Relaxed structures: Sb2Te3

The crystal structure of Sb2Te3 was changed from C2/m to R-3m, Immm or C2/c. The composition was held, and the atoms and the lattice relaxed within each structure's symmetry.

Sb2Te3 (Immm), relaxed in PBE+D3(BJ) (VASP):
{"group": "Immm", "cell": {"a": 4.354, "b": 6.253, "c": 22.43}, "sites": [["Sb", "4j", 0, 0.5, 0.0998], ["Sb", "4j", 0, 0.5, 0.3007], ["Te", "2b", 0, 0.5, 0.5], ["Te", "2c", 0, 0, 0.5], ["Te", "4i", 0, 0, 0.1048], ["Te", "4i", 0, 0, 0.3018]]}

Sb2Te3 (C2/c), unstable to distortion according to a learned potential, relaxed in PBE+D3(BJ) (VASP):
{"group": "C2/c", "cell": {"a": 9.841, "b": 8.247, "c": 7.595, "beta": 105.1}, "sites": [["Sb", "8f", 0.2014, 0.3701, 0.6449], ["Te", "4e", 0, 0.3913, 0.25], ["Te", "8f", 0.1202, 0.1155, 0.9677]]}
